Relaxed structures: Al5GaN6

One point defect at a time was put into Al5GaN6: N vacancy (site 3 of 3); Ga-on-Al antisite (site 1 of 2). The perfect cell has 36 atoms. Its lattice was held, and the atoms relaxed.

A neutral N vacancy (site 3 of 3) in Al5GaN6 (P31m), 36-atom cell, spin-polarized, relaxed in PBEsol (VASP):
{"group": "R3m", "cell": {"a": 9.369, "c": 15.075}, "sites": [["Al", "9b", 0.2198, 0.1099, 0.3895], ["Al", "9b", 0.2213, 0.4425, 0.3883], ["Al", "9b", 0.222, 0.4439, 0.7202], ["Al", "18c", 0.002, 0.3345, 0.8878], ["Ga", "3a", 0, 0, 0.2253], ["Ga", "3a", 0, 0, 0.5546], ["Ga", "3a", 0, 0, 0.8872], ["N", "3a", 0, 0, 0.0168], ["N", "3a", 0, 0, 0.6854], ["N", "9b", 0.2188, 0.4376, 0.8449], ["N", "9b", 0.2192, 0.4384, 0.5144], ["N", "9b", 0.2192, 0.4384, 0.1819], ["N", "18c", 0.0028, 0.3359, 0.0141]]}

A neutral Ga-on-Al antisite (site 1 of 2) in Al5GaN6 (P31m), 36-atom cell, relaxed in PBEsol (VASP):
36
Lattice="-4.6847 -2.7047 5.025 -4.6847 2.7047 -5.025 0 -5.4095 -5.025" pbc="T T T"
N -6.212 -3.586 -8.177
N -4.687 -0.9 -8.155
N -3.123 -3.608 -8.094
N -4.722 -4.527 -5.655
N -1.524 -4.527 -5.655
N -6.209 -1.827 -5.654
N -3.123 -1.762 -5.652
N -4.719 0.88 -5.655
N -7.808 -4.468 -5.598
Al -6.239 -3.603 -5.027
Ga -3.123 -3.607 -5.037
Al -4.685 -0.902 -5.04
N -4.719 -6.291 -3.152
N -6.244 -3.605 -3.13
N -3.123 -3.607 -3.075
N -7.808 -0.939 -3.092
N -4.685 -0.901 -3.136
N -1.561 -0.901 -3.136
Al -7.808 -4.497 -2.529
Al -4.696 -4.508 -2.527
Al -1.55 -4.508 -2.527
Al -6.233 -1.812 -2.528
Al -3.123 -1.792 -2.531
Al -4.689 0.896 -2.528
N -4.722 -4.531 -0.629
N -6.212 -1.825 -0.63
N -3.123 -1.762 -0.629
Al -4.692 -6.308 -0.002
Al -6.246 -3.606 -0.015
Ga -3.123 -3.609 -0.018
Ga -7.808 -0.91 0
Al -4.687 -0.9 -0.022
Al -1.559 -0.9 -0.022
Al -4.698 -4.517 2.497
Al -6.242 -1.809 2.497
Ga -3.123 -1.792 2.506
